Crystal record: ZnIn2GeO6 (P-6m2)

This crystal was modelled from ZnIn2SnO6 (P-6m2; itself made from ScGaO3 by substitution) by replacing Sn by Ge.

Structure relaxed by PBE in a DFT program. Relaxed separately: the machine-learned potential MACE-MPA-0 and r2SCAN.

Computing times, on virtual CPUs of a shared Intel Xeon (Granite Rapids) server
Method | k-points | One run
PBE | 11×11×3 | 57 s on 1 CPU
r2SCAN | 11×11×3 | 49 s on 1 CPU
PBE0 | 6×6×2 | 3.1 min on 2 CPUs
MACE-MPA-0 | n/a | under 1 s on 1 CPU
One run is the wall time to compute the 10-atom cell from scratch, at fixed geometry with those k-points, plus any analysis of its bands, orbitals and charges, which differs between methods.

A machine-learned potential finds that this structure, once disturbed, distorts and gains at least 20 meV per atom.

The crystal is hexagonal (P-6m2). Its primitive cell in extended XYZ format, in Å:
10
Lattice="3.4237 0 0 -1.7119 2.965 0 0 0 12.2936" pbc="T T T"
O 1.712 0.988 3.883
O 0 0 6.147
O 1.712 0.988 8.411
O 0 0 0
O 0 1.977 10.486
O 0 1.977 1.808
Zn 1.712 0.988 6.147
In 0 0 3.135
In 0 0 9.158
Ge 0 1.977 0

Zn has 5 O at 1.98 to 2.26 Å; In has 6 O at 2.11 to 2.38 Å; Ge has 5 O at 1.81 to 1.98 Å.

Property | PBE | MACE-MPA-0 | r2SCAN
Formation energy (eV/atom) | −1.397 | −1.581 | −1.633
Volume per atom (Å³) | 12.48 | 12.50 | 11.93
Bulk modulus (GPa) | 124 | 113 | n/a
Shear modulus (GPa) | 40 | 40 | n/a
Highest TO phonon at Γ (cm⁻¹) | 708 | 727 | n/a

It has no band gap in PBE.

At 0 K, PBE finds no imaginary vibration at the zone centre, though MACE-MPA-0 finds it unstable, with imaginary vibration in a supercell of 40 atoms (down to 90i cm⁻¹).